Crystal record: Fe3NiP4O16 (Pm)

The starting structure is Materials Project mp-775017.

VASP relaxed the atoms and the lattice in PBE+U, with PBE PAW potentials (O, P, Fe_pv, Ni_pv), a 520 eV cutoff, Gaussian smearing of 0.05 eV, U = 5.3 eV on Fe d, U = 6.2 eV on Ni d and 5×4×2 k-points along the computed cell's own vectors. r2SCAN was run once at that geometry, with no U, from the same starting spins. The spins are collinear and spin–orbit coupling is left out, so no moment has an orbital part. An atom's moment is the part within a sphere round it, so the atoms' moments needn't add up to the cell's. In a test, such moments on V to Ni lay typically 0.2 to 0.4 μB from measured ordered moments. In a test, a search of spin orders like the one below ended with antiparallel spins for three in four known antiferromagnets, and with parallel ones for seven in eight ferromagnets.

Computing times, on virtual CPUs of a shared Intel Xeon server
Method | k-points | Work | Runs | Total CPU time
PBE+U (VASP) | 5×4×2 | 1 cell of 24 atoms, relaxed | 14 | 11 h
r2SCAN (VASP) | 5×4×2 | 1 cell of 24 atoms, fixed geometry | 1 | 71 min
A total includes any relaxation, mostly from another method's geometry, and further runs for band edges, spin states, other properties or references, whose cells and meshes can differ.

In a metal, r2SCAN tends to overstate moments. The PBE+U formation energy is against the pure elements, each relaxed by the same method but with no U on Fe or Ni. It includes the fitted corrections of Wang et al. (2021) that the Materials Project uses: −0.687 eV for each O, −2.256 eV for each Fe and −2.541 eV for each Ni. In a test on known compounds, such values lay typically 0.05 eV per atom from measured enthalpies, and over 0.18 in one case of ten. It doesn't show whether the crystal is stable against other compounds.

The crystal is monoclinic, Pm (No. 6), with a = 4.868 Å, b = 5.866 Å, c = 9.948 Å, β = 90.2°. These and the sites are of the conventional cell, and the computed one has 24 atoms.

Element | Site | Position | Spin moment in PBE+U (μB) | Spin moment in r2SCAN (μB)
O | 1b | 0.8445, 1/2, 0.5572 | −0.04 | −0.07
O | 2c | 0.7403, 0.2952, 0.3352 | 0.11 | 0.09
O | 1a | 0.7907, 0, 0.6191 | 0.11 | 0.13
O | 1a | 0.7171, 0, 0.1172 | 0.16 | 0.11
O | 2c | 0.7482, 0.2956, 0.8299 | 0.02 | 0.01
O | 1b | 0.6622, 1/2, 0.0549 | 0.09 | 0.09
O | 1a | 0.3531, 0, 0.9455 | 0.18 | 0.16
O | 2c | 0.2592, 0.2073, 0.1679 | 0.10 | 0.07
O | 1b | 0.2915, 1/2, 0.8788 | −0.08 | −0.11
O | 1b | 0.2023, 1/2, 0.3773 | 0.12 | 0.13
O | 2c | 0.2475, 0.2039, 0.6692 | 0.01 | 0.00
O | 1a | 0.1650, 0, 0.4435 | 0.06 | 0.05
P | 1b | 0.8948, 1/2, 0.4050 | −0.01 | −0.01
P | 1b | 0.6009, 1/2, 0.9046 | 0.00 | 0.00
P | 1a | 0.4025, 0, 0.0985 | 0.00 | 0.00
P | 1a | 0.0994, 0, 0.5927 | 0.00 | 0.00
Fe | 1a | 0.5477, 0, 0.7725 | 4.33 | 4.15
Fe | 1b | 0.4506, 1/2, 0.2241 | 4.34 | 4.16
Fe | 1b | 0.0480, 1/2, 0.7249 | −4.32 | −4.12
Ni | 1a | 0.9393, 0, 0.2797 | −1.69 | −1.25

Net spin moment of the 24-atom cell: PBE+U gives 3.99 μB, r2SCAN gives 3.95 μB
Formation energy: PBE+U gives −2.230 eV/atom
Volume: PBE+U gives 11.84 Å³ per atom

In PBE+U the state given has antiparallel spins that don't cancel, and no gap or one of under 0.1 eV. Its spins started with sizes of 5 μB on Fe and 1 μB on Ni. The crystal was first relaxed from a start with parallel spins, and two other patterns of signs were then tried at that geometry. The lower lay 15 meV per atom of Fe or Ni below the first state, so it was relaxed in its turn and is the one given. The first had parallel spins, with a net moment of 16.06 μB for this cell. An order that wasn't tried may lie lower. The relaxation kept the symmetry of the atoms and their starting spins. Any distortions of under 0.02 Å were then averaged out.